InGaAl2Sb4 (Amm2)

The starting structure is that of InAlSb2 (P-4m2), with 1/2 of the In replaced by Ga in one ordered arrangement.

How was it computed?
Structure relaxed by PBEsol in the program VASP. Also run on that structure: the hybrid HSE06@PBE (GPAW). Relaxed separately: the machine-learned potential PET-MAD-S 1.6 and TPSS (VASP).

Computing times, on virtual CPUs of a shared server
Method | k-points | One run
PBEsol (VASP) | 6×4×4 | not given
TPSS (VASP) | 6×4×4 | not given
HSE06@PBE (GPAW) | 3×2×2 | 85 s on 2 CPUs
PET-MAD-S 1.6 | n/a | under 1 s on 1 CPU
One run is the wall time to compute the 8-atom cell from scratch, at fixed geometry with those k-points, plus any analysis of its bands, orbitals and charges, which differs between methods.

What does the calculation predict?
Band gap (eV): PBEsol gives 0.12, HSE06@PBE gives 0.78, TPSS gives 0.19
Formation energy (eV/atom): PBEsol gives −0.090, PET-MAD-S 1.6 gives −0.233
Volume per atom (Å³): PBEsol gives 30.40, PET-MAD-S 1.6 gives 30.70, TPSS gives 31.18
Bulk modulus (GPa): PET-MAD-S 1.6 gives 47
Highest TO phonon at Γ (cm⁻¹): PBEsol gives 317, PET-MAD-S 1.6 gives 314

The PBEsol gap is so narrow that the bands may be crossed or inverted.

What is known of its stability?
At 0 K, PBEsol finds no imaginary vibration at the zone centre.

Where are the atoms?
The crystal is orthorhombic (Amm2). Its primitive cell in extended XYZ format, in Å:
8
Lattice="4.418 0 0 0 4.4205 6.2263 0 -4.4205 6.2263" pbc="T T T"
Al 0 2.203 3.114
Al 0 -2.203 3.114
Ga 2.209 0 12.452
In 2.209 0 6.219
Sb 2.209 2.286 4.626
Sb 0 0 7.889
Sb 2.209 -2.286 4.626
Sb 0 0 1.543

Al has 4 Sb at 2.65 to 2.71 Å; In has 4 Sb at 2.77 to 2.79 Å; Ga has 4 Sb at 2.67 to 2.69 Å.